Relaxed structures: MgZnSn3O8

One point defect at a time was put into MgZnSn3O8: O vacancy (site 3 of 6); Sn vacancy (site 1 of 2); Sn interstitial. The perfect cell has 26 atoms. Its lattice was held, and the atoms relaxed.

MgZnSn3O8 (Cm), relaxed in HSE06:
{"group": "Cm", "cell": {"a": 9.99, "b": 6.122, "c": 5.363, "beta": 100.34}, "sites": [["Mg", "2a", 0.2044, 0.5, 0.0781], ["O", "2a", 0.1026, 0, 0.3638], ["O", "2a", 0.1038, 0.5, 0.3669], ["O", "2a", 0.3932, 0, 0.629], ["O", "2a", 0.3966, 0.5, 0.6369], ["O", "4b", 0.1221, 0.2294, 0.8626], ["O", "4b", 0.376, 0.2747, 0.1376], ["Sn", "2a", 0.0019, 0, 0.9996], ["Sn", "4b", 0.4998, 0.243, 0.5001], ["Zn", "2a", 0.3016, 0, 0.925]]}

A neutral O vacancy (site 3 of 6) in MgZnSn3O8 (Cm), 26-atom cell, relaxed in HSE06:
25
Lattice="0 -6.1216 0 -4.007 3.0608 -5.2957 5.9831 -3.0608 -5.2477" pbc="T T T"
O 2.649 -6.122 -8.624
O 2.643 -3.061 -8.612
Sn 1.493 -4.556 -7.874
Sn 1.493 -1.566 -7.874
O 0.252 -3.061 -7.273
O 0.376 0 -7.08
O -2.668 -1.668 -6.082
O -2.668 1.668 -6.082
O 2.383 -4.696 -5.977
O 2.383 -1.425 -5.977
Zn -0.916 -3.061 -5.686
Zn 4.109 -6.122 -5.638
Sn -3.984 -3.061 -5.299
Sn 1.095 -6.122 -5.128
Mg 2.979 -3.061 -4.851
Mg -2.049 0 -4.92
O -0.457 -4.719 -4.567
O -0.457 -1.403 -4.567
O 4.618 -7.807 -4.508
O 4.618 -4.437 -4.508
O 1.653 -3.061 -3.352
Sn 0.44 -4.552 -2.682
Sn 0.44 -1.57 -2.682
O -0.709 -3.061 -1.972
O -0.705 0 -1.925

A neutral O vacancy (site 3 of 6) in MgZnSn3O8 (Cm), 26-atom cell, relaxed in PBEsol:
25
Lattice="0 -6.1353 0 -3.9954 3.0677 -5.3207 5.9583 -3.0677 -5.2666" pbc="T T T"
O 2.661 -6.135 -8.657
O 2.641 -3.068 -8.65
Sn 1.479 -4.567 -7.907
Sn 1.479 -1.568 -7.907
O 0.221 -3.068 -7.303
O 0.34 0 -7.106
O -2.638 -1.67 -6.111
O -2.638 1.67 -6.111
O 2.392 -4.706 -6.007
O 2.392 -1.43 -6.007
Zn -0.911 -3.068 -5.703
Zn 4.093 -6.135 -5.65
Sn -3.964 -3.068 -5.323
Sn 1.096 -6.135 -5.151
Mg -2.045 0 -4.954
Mg 2.968 -3.068 -4.879
O -0.469 -4.723 -4.59
O -0.469 -1.413 -4.59
O 4.585 -7.816 -4.525
O 4.585 -4.455 -4.525
O 1.66 -3.068 -3.365
Sn 0.435 -4.564 -2.691
Sn 0.435 -1.572 -2.691
O -0.723 -3.068 -1.97
O -0.738 0 -1.928

A neutral O vacancy (site 3 of 6) in MgZnSn3O8 (Cm), 26-atom cell, relaxed in r2SCAN:
25
Lattice="0 -6.1286 0 -4.0042 3.0643 -5.3233 5.9433 -3.0643 -5.248" pbc="T T T"
O 2.629 -6.129 -8.648
O 2.616 -3.064 -8.641
Sn 1.462 -4.561 -7.896
Sn 1.462 -1.568 -7.896
O 0.213 -3.064 -7.29
O 0.337 0 -7.093
O -2.661 -1.665 -6.111
O -2.661 1.665 -6.111
O 2.367 -4.697 -5.999
O 2.367 -1.431 -5.999
Zn -0.926 -3.064 -5.692
Zn 4.08 -6.129 -5.633
Sn -3.976 -3.064 -5.326
Sn 1.082 -6.129 -5.141
Mg -2.051 0 -4.956
Mg 2.956 -3.064 -4.873
O -0.473 -4.72 -4.58
O -0.473 -1.408 -4.58
O 4.577 -7.81 -4.505
O 4.577 -4.447 -4.505
O 1.648 -3.064 -3.366
Sn 0.433 -4.56 -2.688
Sn 0.433 -1.569 -2.688
O -0.72 -3.064 -1.972
O -0.728 0 -1.921

A neutral Sn vacancy (site 1 of 2) in MgZnSn3O8 (Cm), 26-atom cell, spin-polarized, relaxed in HSE06:
25
Lattice="0 -6.1216 0 -4.007 3.0608 -5.2957 5.9831 -3.0608 -5.2477" pbc="T T T"
O 2.484 -6.122 -8.744
O 2.618 -3.061 -8.655
Sn 1.501 -4.581 -7.935
Sn 1.501 -1.54 -7.935
O 0.349 -3.061 -7.207
O 0.281 0 -7.151
O -2.372 -1.552 -6.129
O -2.372 1.552 -6.129
O 2.354 -4.728 -6.015
O 2.354 -1.394 -6.015
Zn 3.961 -6.122 -5.816
Zn -0.885 -3.061 -5.645
Sn 1.005 -6.122 -5.269
Mg 2.91 -3.061 -4.896
Mg -1.95 0 -4.718
O -0.378 -4.742 -4.527
O -0.378 -1.38 -4.527
O 4.333 -7.679 -4.401
O 4.333 -4.565 -4.401
O 1.699 -6.122 -3.38
O 1.615 -3.061 -3.332
Sn 0.471 -4.585 -2.605
Sn 0.471 -1.537 -2.605
O -0.663 -3.061 -1.898
O -0.565 0 -1.859

A neutral Sn vacancy (site 1 of 2) in MgZnSn3O8 (Cm), 26-atom cell, spin-polarized, relaxed in PBEsol:
25
Lattice="0 -6.1353 0 -3.9954 3.0677 -5.3207 5.9583 -3.0677 -5.2666" pbc="T T T"
O 2.567 -6.135 -8.782
O 2.669 -3.068 -8.638
Sn 1.467 -4.583 -8.017
Sn 1.467 -1.553 -8.017
O 0.268 0 -7.228
O 0.329 -3.068 -7.149
O 2.363 -4.742 -6.063
O -2.403 -1.591 -6.138
O 2.363 -1.394 -6.063
O -2.403 1.591 -6.138
Zn -1.13 -3.068 -5.651
Zn 4.018 -6.135 -5.625
Sn 0.984 0 -5.323
Mg 3.035 -3.068 -4.929
Mg -2.034 0 -4.883
O -0.418 -4.732 -4.552
O -0.418 -1.403 -4.552
O 4.372 -7.682 -4.435
O 4.372 -4.589 -4.435
O 1.677 -6.135 -3.411
O 1.618 -3.068 -3.415
Sn 0.522 -4.581 -2.577
Sn 0.522 -1.554 -2.577
O -0.667 -3.068 -1.859
O -0.629 0 -1.885

A neutral Sn vacancy (site 1 of 2) in MgZnSn3O8 (Cm), 26-atom cell, spin-polarized, relaxed in r2SCAN:
25
Lattice="0 -6.1286 0 -4.0042 3.0643 -5.3233 5.9433 -3.0643 -5.248" pbc="T T T"
O 2.429 -6.129 -8.836
O 2.605 -3.064 -8.643
Sn 1.44 -4.575 -7.96
Sn 1.44 -1.554 -7.96
O 0.288 -3.064 -7.197
O 0.246 0 -7.173
O -2.406 -1.576 -6.151
O -2.406 1.576 -6.151
O 2.345 -4.736 -6.048
O 2.345 -1.392 -6.048
Zn 4.001 -6.129 -5.718
Zn -0.995 -3.064 -5.654
Sn 0.993 -6.129 -5.286
Mg 2.961 -3.064 -4.934
Mg -1.997 0 -4.8
O -0.407 -4.748 -4.531
O -0.407 -1.381 -4.531
O 4.339 -7.691 -4.411
O 4.339 -4.566 -4.411
O 1.693 -6.129 -3.39
O 1.628 -3.064 -3.369
Sn 0.489 -4.579 -2.607
Sn 0.489 -1.549 -2.607
O -0.692 -3.064 -1.925
O -0.545 0 -1.798

A neutral Sn interstitial in MgZnSn3O8 (Cm), 26-atom cell, relaxed in HSE06:
27
Lattice="0 -6.1216 0 -4.007 3.0608 -5.2957 5.9831 -3.0608 -5.2477" pbc="T T T"
O 2.527 -6.062 -8.676
O 2.467 -3.055 -8.741
Sn 1.423 -4.548 -7.929
Sn 1.358 -1.549 -7.931
O 0.262 0.079 -7.183
O 0.312 -3.113 -7.14
O 2.21 -1.401 -6.069
O -2.702 1.711 -6.06
O 2.324 -4.746 -5.981
O -2.765 -1.633 -5.959
Zn 4.01 -5.992 -5.489
Zn -0.812 -3.112 -5.521
Sn 5.921 -3.015 -5.323
Sn 0.926 0.004 -5.254
Mg 2.862 -2.967 -4.994
Mg -2.23 -0.002 -5.027
O -0.521 -4.842 -4.673
O 4.473 -7.776 -4.564
O 4.515 -4.348 -4.489
O -0.507 -1.393 -4.545
O 1.477 -3.066 -3.571
O 1.638 -6.328 -3.415
Sn -1.489 -4.528 -2.773
Sn 0.41 -1.647 -2.646
Sn 2.282 -4.593 -2.46
O -0.852 -0.193 -1.886
O -0.678 -3.007 -1.696

A neutral Sn interstitial in MgZnSn3O8 (Cm), 26-atom cell, relaxed in PBEsol:
27
Lattice="0 -6.1353 0 -3.9954 3.0677 -5.3207 5.9583 -3.0677 -5.2666" pbc="T T T"
O 2.484 -3.04 -8.765
O 2.539 -6.077 -8.706
Sn 1.4 -4.546 -7.965
Sn 1.348 -1.539 -7.961
O 0.273 -3.093 -7.158
O 0.212 0.08 -7.212
O 2.241 -1.382 -6.108
O -2.679 1.714 -6.101
O 2.324 -4.747 -6.023
O -2.69 -1.692 -5.962
Zn 3.985 -6.012 -5.514
Zn -0.858 -3.097 -5.533
Sn 5.891 -3.034 -5.347
Sn 0.925 0.017 -5.271
Mg -2.227 -0.002 -5.071
Mg 2.842 -2.972 -5.034
O -0.543 -4.84 -4.703
O 4.448 -7.785 -4.574
O -0.522 -1.375 -4.554
O 4.461 -4.365 -4.496
O 1.432 -3.088 -3.637
O 1.68 -6.371 -3.437
Sn -1.478 -4.521 -2.78
Sn 0.401 -1.659 -2.661
Sn 2.277 -4.599 -2.494
O -0.907 -0.219 -1.886
O -0.604 -3.056 -1.624

A neutral Sn interstitial in MgZnSn3O8 (Cm), 26-atom cell, relaxed in r2SCAN:
27
Lattice="0 -6.1286 0 -4.0042 3.0643 -5.3233 5.9433 -3.0643 -5.248" pbc="T T T"
O 2.439 -3.051 -8.772
O 2.502 -6.067 -8.702
Sn 1.392 -4.548 -7.95
Sn 1.321 -1.547 -7.953
O 0.222 0.085 -7.195
O 0.281 -3.114 -7.14
O 2.196 -1.403 -6.092
O -2.691 1.716 -6.095
O 2.313 -4.751 -6.006
O -2.746 -1.645 -5.984
Zn 3.977 -6.006 -5.484
Zn -0.852 -3.109 -5.531
Sn 5.88 -3.019 -5.326
Sn 0.915 0.007 -5.266
Mg -2.224 0.001 -5.058
Mg 2.834 -2.976 -5.019
O -0.534 -4.841 -4.687
O 4.431 -7.78 -4.558
O -0.53 -1.388 -4.552
O 4.475 -4.355 -4.493
O 1.445 -3.078 -3.602
O 1.643 -6.347 -3.427
Sn -1.486 -4.522 -2.781
Sn 0.398 -1.652 -2.655
Sn 2.267 -4.598 -2.477
O -0.877 -0.199 -1.887
O -0.653 -3.023 -1.666
